Relaxed structures: Li2PbIn

One point defect at a time was put into Li2PbIn: Pb vacancy; B interstitial. The perfect cell has 32 atoms. Its lattice was held, and the atoms relaxed.

Li2PbIn (P4/mmm), relaxed in PBE (VASP):
{"group": "P4/mmm", "cell": {"a": 4.927, "c": 3.504}, "sites": [["In", "1a", 0, 0, 0], ["Li", "2e", 0, 0.5, 0.5], ["Pb", "1c", 0.5, 0.5, 0]]}

A neutral Pb vacancy in Li2PbIn (P4/mmm), 32-atom cell, relaxed in PBE (VASP):
{"group": "I4/mmm", "cell": {"a": 9.853, "c": 14.014}, "sites": [["In", "8f", 0.25, 0.25, 0.25], ["In", "8h", 0.2487, 0.2487, 0], ["Li", "16n", 0, 0.2425, 0.1207], ["Li", "16n", 0, 0.247, 0.3744], ["Pb", "2b", 0, 0, 0.5], ["Pb", "4c", 0, 0.5, 0], ["Pb", "4d", 0, 0.5, 0.25], ["Pb", "4e", 0, 0, 0.2456]]}

A neutral B interstitial in Li2PbIn (P4/mmm), 32-atom cell, relaxed in PBE (VASP):
33
Lattice="-6.9673 -7.0071 0 0 7.0071 6.9673 -6.9673 7.0071 0" pbc="T T T"
In -7.856 -3.757 0.871
Pb -4.605 -3.521 0.871
Pb -4.185 -0.065 0.871
Pb -11.222 0.046 0.871
In -0.979 0.091 0.871
In -8.091 0.48 0.871
B -9.34 2.652 0.871
Pb -4.313 3.517 0.871
In -7.35 3.688 0.871
Li -6.332 -1.529 2.415
Li -9.456 4.854 2.428
Li -9.459 -1.771 2.479
Li -6.108 5.487 2.633
Li -5.962 1.617 2.702
Li -2.738 1.815 2.751
Li -6.026 8.574 2.766
Li -9.795 1.825 2.966
In -11.229 6.762 4.244
In -4.489 3.674 4.315
Pb -7.97 6.963 4.331
Pb -7.732 10.525 4.272
Pb -7.97 -0.044 4.378
Pb -7.732 3.518 4.437
In -11.457 3.674 4.394
In -4.262 6.762 4.465
Li -9.795 8.832 5.743
Li -6.026 1.567 5.944
Li -9.705 1.815 5.958
Li -5.962 8.624 6.007
Li -13.075 5.487 6.076
Li -9.459 5.236 6.23
Li -2.489 4.854 6.281
Li -6.332 5.478 6.294
